Relaxed structures: WMo3S3Se5

Shear strain was applied to WMo3S3Se5 between [0001] and [1-100]. The strain is the decrease of the right angle between them, in hundredths of a radian. Only the atoms relaxed in the strained cells.

WMo3S3Se5 (P3m1), +1.5% shear strain between [0001] and [1-100], relaxed in PBE+D3(BJ) (GPAW):
{"group": "Cm", "cell": {"a": 5.589, "b": 3.227, "c": 24.954, "beta": 90.86}, "sites": [["Mo", "2a", 0.0004, 0, 0.6249], ["Mo", "2a", 0.3325, 0, 0.8734], ["Mo", "2a", 0.3337, 0, 0.378], ["S", "2a", 0.003, 0, 0.9352], ["S", "2a", 0.3299, 0, 0.5637], ["S", "2a", 0.4953, 0.5, 0.8117], ["Se", "2a", 0.0045, 0, 0.4458], ["Se", "2a", 0.329, 0, 0.053], ["Se", "2a", 0.3376, 0, 0.1896], ["Se", "2a", 0.338, 0, 0.6932], ["Se", "2a", 0.4961, 0.5, 0.3103], ["W", "2a", 0.5, 0.5, 0.1212]]}

WMo3S3Se5 (P3m1), +3% shear strain between [0001] and [1-100], relaxed in PBE+D3(BJ) (GPAW):
{"group": "Cm", "cell": {"a": 5.59, "b": 3.227, "c": 24.956, "beta": 91.72}, "sites": [["Mo", "2a", 0.0036, 0, 0.6249], ["Mo", "2a", 0.329, 0, 0.8735], ["Mo", "2a", 0.3329, 0, 0.378], ["S", "2a", 0.0034, 0, 0.9353], ["S", "2a", 0.3292, 0, 0.5637], ["S", "2a", 0.488, 0.5, 0.8117], ["Se", "2a", 0.0081, 0, 0.4459], ["Se", "2a", 0.3256, 0, 0.0529], ["Se", "2a", 0.3428, 0, 0.1896], ["Se", "2a", 0.3455, 0, 0.6931], ["Se", "2a", 0.4911, 0.5, 0.3103], ["W", "2a", 0.0009, 0, 0.1212]]}

WMo3S3Se5 (P3m1), +4.5% shear strain between [0001] and [1-100], relaxed in PBE+D3(BJ) (GPAW):
{"group": "Cm", "cell": {"a": 5.591, "b": 3.227, "c": 24.96, "beta": 92.58}, "sites": [["Mo", "2a", 0.0087, 0, 0.6247], ["Mo", "2a", 0.3236, 0, 0.8736], ["Mo", "2a", 0.3298, 0, 0.3782], ["S", "2a", 0.0019, 0, 0.9354], ["S", "2a", 0.3305, 0, 0.5635], ["S", "2a", 0.4786, 0.5, 0.8119], ["Se", "2a", 0.0092, 0, 0.446], ["Se", "2a", 0.3245, 0, 0.0527], ["Se", "2a", 0.3504, 0, 0.1894], ["Se", "2a", 0.3551, 0, 0.693], ["Se", "2a", 0.4837, 0.5, 0.3105], ["W", "2a", 0.0041, 0, 0.121]]}
